CuTlTe2 (P-4m2)

This crystal was built from CuInS2 (P-4m2) by replacing In by Tl, then replacing S by Te.

Method
VASP relaxed the cell in r2SCAN, with PBE PAW potentials (Cu, Te, Tl_d), a 520 eV cutoff, Gaussian smearing of 0.1 eV. A copy was also relaxed with PBEsol (VASP), the machine-learned potential MACE-MPA-0 and PBEsol+D3(BJ) (GPAW).

Computing times, on virtual CPUs of a shared Intel Xeon server
Method | k-points | One run
r2SCAN (VASP) | 7×7×5 | not given
r2SCAN (GPAW) | 7×7×5 | 82 s on 2 CPUs
PBEsol (VASP) | 7×7×5 | not given
PBEsol+D3(BJ) (GPAW) | 7×7×5 | 33 s on 2 CPUs
rSCAN (GPAW) | 7×7×5 | 2 min on 2 CPUs
HSE06 (VASP) | 4×4×3 | not given
MACE-MPA-0 | n/a | under 1 s on 1 CPU
One run is the wall time to compute the 4-atom cell from scratch, at fixed geometry with those k-points, plus any analysis of its bands, orbitals and charges, which differs between methods.

Properties
Property | r2SCAN | PBEsol | MACE-MPA-0 | PBEsol+D3(BJ)
Formation energy (eV/atom) | −0.175 | −0.074 | −0.156 | 0.008
Volume per atom (Å³) | 31.53 | 30.72 | 32.50 | 29.34
Bulk modulus (GPa) | 44 | 46 | 37 | 52
Shear modulus (GPa) | 17 | 16 | 10 | 17
Debye temperature from elasticity (K) | 164 | 162 | 132 | 162
Highest TO phonon at Γ (cm⁻¹) | n/a | 173 | 146 | 192

It has no band gap in r2SCAN. The hybrid B3LYP in the program VASP has no result, as it failed a test of convergence.

Stability
At 0 K, PBEsol finds no imaginary vibration at the zone centre.

Structure
data_CuTlTe2
_symmetry_space_group_name_H-M 'P-4m2'
_symmetry_Int_Tables_number 115
_cell_length_a 4.475
_cell_length_b 4.475
_cell_length_c 6.299
_cell_angle_alpha 90
_cell_angle_beta 90
_cell_angle_gamma 90
loop_
_atom_site_label
_atom_site_fract_x
_atom_site_fract_y
_atom_site_fract_z
Te1 0 0.5 0.2068
Cu1 0 0 0
Tl1 0.5 0.5 0.5

Tl has 4 Te at 2.90 Å; Cu has 4 Te at 2.59 Å.